Relaxed structures: LaLuSbBi

In LaLuSbBi, every Sb atom was replaced by P or As. Each began in the structure of LaLuSbBi, and the atoms and the lattice relaxed within its symmetry.

LaLuSbBi (R3m), relaxed in PBEsol (GPAW):
{"group": "R3m", "cell": {"a": 4.455, "c": 21.636}, "sites": [["Bi", "3a", 0, 0, 0.0063], ["La", "3a", 0, 0, 0.2481], ["Lu", "3a", 0, 0, 0.752], ["Sb", "3a", 0, 0, 0.4936]]}

LaLuPBi (R3m), relaxed in PBEsol (GPAW):
{"group": "R3m", "cell": {"a": 4.215, "c": 21.267}, "sites": [["Bi", "3a", 0, 0, 0.0065], ["La", "3a", 0, 0, 0.2397], ["Lu", "3a", 0, 0, 0.76], ["P", "3a", 0, 0, 0.4938]]}

LaLuAsBi (R3m), relaxed in PBEsol (GPAW):
{"group": "R3m", "cell": {"a": 4.297, "c": 21.3}, "sites": [["As", "3a", 0, 0, 0.494], ["Bi", "3a", 0, 0, 0.0064], ["La", "3a", 0, 0, 0.2423], ["Lu", "3a", 0, 0, 0.7573]]}

LaLuAsBi (R3m), held on the lattice of LaLuSbBi, relaxed in r2SCAN (VASP):
{"group": "R3m", "cell": {"a": 4.516, "c": 22.012}, "sites": [["As", "3a", 0, 0, 0.5052], ["Bi", "3a", 0, 0, 0.9937], ["La", "3a", 0, 0, 0.7573], ["Lu", "3a", 0, 0, 0.2439]]}

LaLuAsBi (R3m), held on the lattice of LaLuSbBi, relaxed in PBEsol (GPAW):
{"group": "R3m", "cell": {"a": 4.454, "c": 21.636}, "sites": [["As", "3a", 0, 0, 0.5054], ["Bi", "3a", 0, 0, 0.9936], ["La", "3a", 0, 0, 0.7578], ["Lu", "3a", 0, 0, 0.2431]]}
